Relaxed structures: FeTaO4

The crystal structure of FeTaO4 was changed from P21/c to Cmmm, P2/c, C2/m or Cmm2. The composition was held, and the atoms and the lattice relaxed within each structure's symmetry.

FeTaO4 (P21/c), spin-polarized, not the ground state, relaxed in PBEsol (GPAW):
{"group": "P2_1/c", "cell": {"a": 5.589, "b": 4.708, "c": 5.601, "beta": 114.24}, "sites": [["Fe", "2c", 0, 0, 0.5], ["O", "4e", 0.1591, 0.6954, 0.3572], ["O", "4e", 0.3547, 0.203, 0.6589], ["Ta", "2b", 0.5, 0, 0]]}

FeTaO4 (Cmmm), spin-polarized, not the ground state, relaxed in r2SCAN (VASP):
{"group": "Cmmm", "cell": {"a": 6.542, "b": 6.704, "c": 3.053}, "sites": [["Fe", "2a", 0, 0, 0], ["O", "4h", 0.1988, 0, 0.5], ["O", "4i", 0, 0.3072, 0], ["Ta", "2c", 0, 0.5, 0.5]]}

FeTaO4 (Cmmm), spin-polarized, not the ground state, relaxed in PBEsol (GPAW):
{"group": "Cmmm", "cell": {"a": 6.553, "b": 6.731, "c": 3.039}, "sites": [["Fe", "2a", 0, 0, 0], ["O", "4h", 0.1987, 0, 0.5], ["O", "4i", 0, 0.3073, 0], ["Ta", "2c", 0, 0.5, 0.5]]}

FeTaO4 (P2/c), spin-polarized, relaxed in r2SCAN (VASP):
{"group": "P2/c", "cell": {"a": 4.649, "b": 5.631, "c": 5.006, "beta": 90.26}, "sites": [["Fe", "2e", 0, 0.3343, 0.75], ["O", "4g", 0.231, 0.3844, 0.4169], ["O", "4g", 0.2746, 0.1134, 0.9212], ["Ta", "2f", 0.5, 0.1793, 0.25]]}

FeTaO4 (P2/c), spin-polarized, relaxed in PBEsol (GPAW):
{"group": "P2/c", "cell": {"a": 4.655, "b": 5.632, "c": 5.002, "beta": 90.19}, "sites": [["Fe", "2e", 0, 0.3337, 0.75], ["O", "4g", 0.2313, 0.3838, 0.4164], ["O", "4g", 0.2746, 0.1128, 0.9209], ["Ta", "2f", 0.5, 0.178, 0.25]]}

FeTaO4 (Cmm2), spin-polarized, not the ground state, relaxed in r2SCAN (VASP):
{"group": "Cmm2", "cell": {"a": 6.598, "b": 6.655, "c": 9.161}, "sites": [["Fe", "2a", 0, 0, 0.9992], ["Fe", "2b", 0, 0.5, 0.1749], ["Fe", "2b", 0, 0.5, 0.4971], ["O", "4d", 0.1981, 0.5, 0.6703], ["O", "4d", 0.1992, 0.5, 0.9954], ["O", "4d", 0.1998, 0.5, 0.3366], ["O", "4e", 0, 0.1939, 0.5015], ["O", "4e", 0, 0.1981, 0.1695], ["O", "4e", 0, 0.1989, 0.8278], ["Ta", "2a", 0, 0, 0.3211], ["Ta", "2a", 0, 0, 0.6618], ["Ta", "2b", 0, 0.5, 0.8438]]}

FeTaO4 (Cmm2), spin-polarized, not the ground state, relaxed in PBEsol (GPAW):
{"group": "Cmm2", "cell": {"a": 6.611, "b": 6.667, "c": 9.131}, "sites": [["Fe", "2a", 0, 0, 0.9993], ["Fe", "2b", 0, 0.5, 0.1747], ["Fe", "2b", 0, 0.5, 0.4978], ["O", "4d", 0.1986, 0.5, 0.6704], ["O", "4d", 0.1997, 0.5, 0.9953], ["O", "4d", 0.2006, 0.5, 0.3367], ["O", "4e", 0, 0.1938, 0.5011], ["O", "4e", 0, 0.1991, 0.1699], ["O", "4e", 0, 0.1999, 0.8271], ["Ta", "2a", 0, 0, 0.3218], ["Ta", "2a", 0, 0, 0.6621], ["Ta", "2b", 0, 0.5, 0.8434]]}
